Relaxed structures: CdSn2O3

In CdSn2O3, one O atom in 18 (next to 1 Cd and 3 Sn) was replaced by N, F or Cl. All runs used one cell of 36 atoms, in which the atoms and the lattice relaxed.

CdSn2O3 (C2/m), relaxed in r2SCAN+D3(BJ):
{"group": "C2/m", "cell": {"a": 9.892, "b": 5.471, "c": 8.411, "beta": 113.3}, "sites": [["Cd", "4i", 0.1785, 0.5, 0.1569], ["O", "4g", 0, 0.2348, 0], ["O", "8j", 0.1339, 0.2403, 0.3518], ["Sn", "4i", 0.0287, 0, 0.8153], ["Sn", "4i", 0.1696, 0.5, 0.5598]]}

CdSn2O3 (C2/m), relaxed in PBE+D3(BJ):
{"group": "C2/m", "cell": {"a": 9.902, "b": 5.537, "c": 8.456, "beta": 112.48}, "sites": [["Cd", "4i", 0.1772, 0.5, 0.1565], ["O", "4g", 0, 0.2352, 0], ["O", "8j", 0.1334, 0.2401, 0.3516], ["Sn", "4i", 0.0294, 0, 0.814], ["Sn", "4i", 0.1696, 0.5, 0.5625]]}

N substituting for O (next to 1 Cd and 3 Sn) in CdSn2O3 (C2/m), 1 in 18, spin-polarized, relaxed in r2SCAN+D3(BJ):
36
Lattice="2.4017 -0.3659 -8.2934 4.8386 -8.2021 -1.1222 -4.9349 -8.2062 0.3412" pbc="T T T"
O 2.427 -15.475 -8.98
O 2.542 -10.024 -8.657
O 2.509 -4.552 -8.468
Sn 6.521 -8.52 -7.896
Cd 3.748 -8.503 -7.615
Sn 1.684 -11.274 -7.255
Cd -1.147 -11.254 -7.108
Sn 1.653 -5.806 -7.031
Cd -1.13 -5.803 -6.791
O 3.029 -12.571 -6.272
O 2.926 -7.115 -5.996
O 2.794 -9.972 -5.918
O 2.755 -4.471 -5.745
O -1.97 -9.87 -5.517
Sn 4.53 -5.636 -5.331
O -2.154 -7.235 -5.099
Sn -0.375 -8.398 -4.679
Sn 2.68 -8.434 -4.321
Sn -0.287 -2.867 -4.342
Sn 2.741 -2.94 -4.212
O 4.516 -9.551 -3.974
O 4.245 -6.947 -3.665
Sn -2.173 -5.71 -3.505
O -0.523 -12.379 -3.375
O -0.349 -6.757 -3.153
N -0.83 -9.707 -3.045
O -0.64 -4.158 -2.751
Cd 3.374 -10.973 -2.251
Sn 0.57 -10.936 -2.075
Cd 3.458 -5.508 -2.036
Sn 0.677 -5.489 -1.793
Cd -1.414 -8.272 -1.44
Sn -4.213 -8.217 -1.18
O -0.224 -12.206 -0.605
O -0.173 -6.743 -0.36
O -0.186 -1.256 -0.119

N substituting for O (next to 1 Cd and 3 Sn) in CdSn2O3 (C2/m), 1 in 18, spin-polarized, relaxed in PBE+D3(BJ):
36
Lattice="2.3699 -0.4705 -8.3821 4.8617 -8.3129 -1.2075 -4.9322 -8.2824 0.2267" pbc="T T T"
O 2.443 -15.749 -9.254
O 2.56 -10.24 -8.865
O 2.513 -4.705 -8.606
Sn 6.518 -8.731 -8.047
Cd 3.729 -8.695 -7.787
Sn 1.67 -11.497 -7.459
Cd -1.169 -11.463 -7.329
Sn 1.628 -5.968 -7.164
Cd -1.165 -5.94 -6.948
O 3.061 -12.792 -6.502
O 2.954 -7.278 -6.162
O 2.751 -10.169 -6.076
O 2.71 -4.606 -5.832
O -1.927 -10.041 -5.719
Sn -0.403 -14.027 -5.218
O -2.193 -7.382 -5.249
Sn -0.38 -8.526 -4.829
Sn 2.676 -8.597 -4.449
Sn -0.307 -2.926 -4.43
Sn 2.737 -3.035 -4.267
O 4.55 -9.693 -4.122
O 4.212 -7.058 -3.744
O -0.479 -12.526 -3.579
Sn -2.188 -5.828 -3.62
O -0.324 -6.855 -3.278
N -0.859 -9.837 -3.17
O -0.688 -4.231 -2.812
Cd 3.401 -11.126 -2.381
Sn 0.589 -11.064 -2.229
Cd 3.475 -5.592 -2.106
Sn 0.682 -5.562 -1.881
Cd -1.402 -8.384 -1.561
Sn -4.213 -8.298 -1.318
O -0.229 -12.348 -0.758
O -0.196 -6.827 -0.445
O -0.209 -1.275 -0.131

F substituting for O (next to 1 Cd and 3 Sn) in CdSn2O3 (C2/m), 1 in 18, relaxed in r2SCAN+D3(BJ):
36
Lattice="2.3886 0.3178 -8.1366 5.0809 -8.2473 -0.3351 -4.8482 -8.1623 1.0427" pbc="T T T"
O 2.559 -0.961 -8.015
O 2.556 -6.458 -7.829
O 2.688 -11.947 -7.506
Sn 6.725 -7.972 -6.939
Cd 3.874 -7.93 -6.816
Sn 1.739 -5.186 -6.368
Cd -1.089 -5.168 -6.186
Sn 1.817 -10.651 -6.111
Cd -1.004 -10.626 -5.92
O 2.988 -3.843 -5.311
O 3.158 -9.332 -5.191
O 2.879 -6.48 -5.104
O 2.932 -11.922 -4.762
Sn 4.66 -5.327 -4.739
O -1.924 -6.516 -4.569
Sn 4.745 -10.839 -4.493
O -1.944 -9.146 -4.224
Sn -0.244 -7.859 -4.114
Sn 2.848 -8.027 -3.512
Sn 2.905 -13.479 -3.212
O 4.64 -6.874 -3.166
O 4.465 -9.53 -2.843
Sn -2.094 -10.664 -2.679
F 0.081 -9.66 -2.563
O -0.317 -4.169 -2.581
O -0.515 -6.833 -2.307
O -0.448 -12.157 -2.013
Cd 3.6 -5.483 -1.468
Sn 0.783 -5.49 -1.298
Cd 3.78 -10.969 -1.208
Sn 0.954 -11.053 -0.957
Cd -1.349 -8.176 -0.658
Sn -4.17 -8.103 -0.48
O -0.012 -4.215 0.172
O -0.022 -9.711 0.278
O 0.022 -15.14 0.633

F substituting for O (next to 1 Cd and 3 Sn) in CdSn2O3 (C2/m), 1 in 18, relaxed in PBE+D3(BJ):
36
Lattice="2.3464 0.3917 -8.2274 5.0719 -8.3381 -0.2438 -4.863 -8.2803 1.0943" pbc="T T T"
O 2.533 -0.905 -8.1
O 2.528 -6.471 -7.853
O 2.653 -12.031 -7.485
Sn 6.668 -7.996 -6.922
Cd 3.812 -7.972 -6.81
Sn 1.689 -5.188 -6.381
Cd -1.147 -5.188 -6.221
Sn 1.76 -10.726 -6.077
Cd -1.072 -10.714 -5.924
O 2.98 -3.833 -5.348
O 3.135 -9.4 -5.177
O 2.819 -6.504 -5.084
O 2.87 -12.018 -4.697
Sn 4.634 -5.36 -4.734
O -1.961 -6.555 -4.593
Sn 4.713 -10.943 -4.443
O -2.007 -9.216 -4.223
Sn -0.281 -7.923 -4.12
Sn 2.811 -8.082 -3.459
Sn 2.865 -13.594 -3.107
O 4.643 -6.937 -3.129
O 4.418 -9.623 -2.76
Sn -2.114 -10.749 -2.639
F 0.107 -9.802 -2.575
O -0.309 -4.208 -2.59
O -0.562 -6.904 -2.266
O -0.509 -12.302 -1.917
Cd 3.596 -5.534 -1.418
Sn 0.773 -5.554 -1.269
Cd 3.768 -11.084 -1.116
Sn 0.935 -11.194 -0.879
Cd -1.36 -8.264 -0.596
Sn -4.187 -8.214 -0.451
O -0.053 -4.269 0.208
O -0.061 -9.832 0.356
O -0.021 -15.331 0.766

Cl substituting for O (next to 1 Cd and 3 Sn) in CdSn2O3 (C2/m), 1 in 18, relaxed in r2SCAN+D3(BJ):
36
Lattice="2.5356 0.4765 -8.3669 5.0932 -8.2625 -0.2748 -4.8607 -8.1999 1.3095" pbc="T T T"
O 2.705 -0.804 -8.206
O 2.753 -11.898 -7.345
Sn 6.822 -7.815 -7.137
Cd 3.982 -7.824 -6.889
Sn 1.879 -5.059 -6.481
Cd -0.963 -5.054 -6.153
Sn 1.924 -10.517 -6.03
Cd -0.899 -10.515 -5.813
O 3.092 -3.669 -5.418
O 3.321 -9.203 -5.195
O 3.038 -6.337 -5.232
O 3.014 -11.792 -4.63
O -1.9 -6.337 -4.548
Sn 4.806 -10.767 -4.321
O -1.894 -8.976 -4.174
Sn -0.201 -7.637 -4.13
Sn 2.951 -7.835 -3.581
Sn -0.108 -13.374 -3.406
O 4.821 -6.884 -3.257
Sn 2.936 -13.358 -3.106
Cl 0.76 -9.993 -2.938
O 4.387 -9.511 -2.695
Sn -2.066 -10.459 -2.615
O -0.249 -4.127 -2.501
O -0.505 -6.85 -2.228
O -0.49 -12.272 -1.625
Cd 3.54 -5.522 -1.427
Sn 0.756 -5.524 -1.185
Cd 3.784 -10.991 -1.044
Sn 0.991 -11.278 -0.559
Cd -1.332 -8.279 -0.574
Sn -4.18 -8.128 -0.227
O -0.043 -4.257 0.284
O 0.125 -6.83 0.414
O -0.01 -9.805 0.483
O -0.025 -15.203 0.913

Cl substituting for O (next to 1 Cd and 3 Sn) in CdSn2O3 (C2/m), 1 in 18, relaxed in PBE+D3(BJ):
36
Lattice="2.472 0.5397 -8.4564 5.0643 -8.3462 -0.1902 -4.8829 -8.3278 1.3344" pbc="T T T"
O 2.669 -0.761 -8.299
O 2.398 -3.773 -8.139
O 2.676 -11.996 -7.37
Sn 6.731 -7.855 -7.122
Cd 3.888 -7.881 -6.907
Sn 1.797 -5.079 -6.511
Cd -1.052 -5.094 -6.198
Sn 1.843 -10.61 -6.014
Cd -0.993 -10.628 -5.842
O 3.053 -3.684 -5.456
O 3.288 -9.299 -5.201
O 2.956 -6.384 -5.239
O 2.954 -11.921 -4.616
O -1.971 -6.408 -4.585
O -1.965 -9.083 -4.201
Sn -0.263 -7.719 -4.151
Sn -0.309 -2.526 -4.084
Sn 2.884 -7.909 -3.55
Sn -0.191 -13.529 -3.388
O 4.765 -6.913 -3.189
Sn 2.868 -13.489 -3.019
Cl 0.721 -10.081 -2.905
Sn -2.093 -10.582 -2.598
O 4.319 -9.587 -2.63
O -0.266 -4.159 -2.5
O -0.585 -6.908 -2.212
O -0.59 -12.377 -1.584
Cd 3.534 -5.566 -1.398
Sn 0.736 -5.593 -1.172
Cd 3.755 -11.097 -0.96
Sn 0.944 -11.404 -0.517
Cd -1.364 -8.366 -0.529
Sn -4.214 -8.243 -0.225
O -0.07 -9.921 0.547
O 0.119 -6.924 0.455
O -0.094 -15.399 1.026
